Computed properties of CuNiAl3 (Cmcm)

This crystal was derived from Ru2Al3 (I4/mmm) by replacing Ru by Ni, then replacing 50% of the Ni by Cu in an ordered pattern.

We optimised the atoms and lattice with plane-wave r2SCAN in our DFT code, keeping the symmetry. For comparison we relaxed it with the hybrid HSE06 (our DFT code), the machine-learned potential MACE-MPA-0 and the hybrid HISS (our DFT code).

Computing times, on virtual CPUs of a shared AMD EPYC server
Method | k-points | One run
r2SCAN (our DFT code) | 8×8×8 | 1.8 min on 1 CPU
r2SCAN (VASP) | 8×8×8 | not given
r2SCAN+rVV10 (VASP) | 8×8×8 | not given
OFR2 (VASP) | 8×8×8 | not given
HSE06 (our DFT code) | 8×8×8 | 90 s on 8 CPUs
HISS (our DFT code) | 8×8×8 | 72 s on 8 CPUs
MACE-MPA-0 | n/a | under 1 s on 1 CPU
PBEsol+DMFT (w2dynamics) | 10×10×10 | not given
One run is the wall time to compute the 10-atom cell from scratch, at fixed geometry with those k-points, plus any analysis of its bands, orbitals and charges, which differs between methods. DMFT's k-points and times are for primitive cells, which can have fewer atoms, and one run covers its bands and all the iterations of its loop.

The cell's proportions changed by 27% as it relaxed. A machine-learned potential finds that this structure, once disturbed, distorts and gains at least 27 meV per atom. The properties listed below are for a state with no moment on Ni. HSE06 tends to make a metal's bands too wide and its moments too large, so a GGA is often nearer to measurement. HISS tends to make a metal's bands too wide and its moments too large, so a GGA is often nearer to measurement. HISS is a doubly range-separated hybrid on PBE, with exact exchange only at middle range. The density of states is a broadened average over interpolated bands, and can be 20% or more from the value at the Fermi level itself.

The crystal is orthorhombic (Cmcm). Its primitive cell in fractional coordinates:
a, b, c = 3.951, 3.953, 8.639 Å; α, β, γ = 90°, 103.22°, 90°
Al 0.0001 0 0.0001
Al 0.4999 0.5 0.9999
Al 0.8124 0 0.6248
Al 0.3135 0.5 0.6271
Al 0.6876 0.5 0.3752
Al 0.1865 0 0.3729
Cu 0.5926 0 0.1853
Cu 0.9074 0.5 0.8147
Ni 0.0934 0.5 0.1868
Ni 0.4066 0 0.8132

At 0 K, PBEsol in our DFT code finds it unstable against strain.

Method | Formation energy (eV/atom) | Volume per atom (Å³) | Density of states within 0.4 eV of E_F (states/eV per atom)
r2SCAN | −0.303 | 13.13 | 0.37
HSE06 | −0.306 | 13.35 | 0.32
MACE-MPA-0 | −0.309 | 13.48 | n/a
HISS | n/a | 13.06 | 0.24

It has no band gap in r2SCAN. It has none in HSE06 or HISS either. RPA@r2SCAN in the program VASP has no result, as it didn't converge within the allowed steps. The force field EAM has no result, as it relaxes the crystal to another structure. Dynamical mean-field theory (PBEsol+DMFT in w2dynamics; U = 8.5 eV and J = 0.93 eV on Ni d) describes the paramagnet at 600 K. Such results depend on U and J. The paramagnet is a Fermi liquid. It has a mass enhancement of 1.1 and no large unscreened d moment.